Trigonal MnFeBr6 from first principles

The starting structure is that of FeCl3 (R-3), with Cl replaced by Br and half of the Fe replaced by Mn in one ordered arrangement.

rev-vdW-DF2: plane-wave DFT (VASP), gave the structure

Computing times, on virtual CPUs of a shared server
Method | k-points | One run
rev-vdW-DF2 (VASP) | 5×5×5 | 3.3 min on 12 CPUs
r2SCAN (VASP) | 5×5×5 | 6.2 min on 4 CPUs
One run is the wall time to compute the 8-atom cell from scratch, at fixed geometry with those k-points, plus any analysis of its bands, orbitals and charges, which differs between methods.

rev-vdW-DF2 often misses the gap of magnetic compounds like this one. The formation energy's elemental references include the Br2 molecule and antiferromagnetic fcc Mn. Bulk MnFeBr6 was computed with one antiparallel order, which can lower its symmetry. At its relaxed geometry under rev-vdW-DF2, the parallel order ends about 90 meV per magnetic atom higher, and no other order was tried.

Trigonal, R3 (No. 146, hexagonal axes), with a = 6.378 Å, c = 17.966 Å
Mn 3a (0, 0, 2/3)
Fe 3a (0, 0, 0.3340)
Br 9b (0.6560, 0.0080, 0.0799), 9b (0.0219, 0.3388, 0.2532)

Mn has 6 Br at 2.50 Å; Fe has 6 Br at 2.55 Å.

Method | Formation energy (eV/atom) | Spin moment per atom (μB) | Volume per atom (Å³)
rev-vdW-DF2 | −0.788 | 0.12 | 26.37

It has no band gap in rev-vdW-DF2.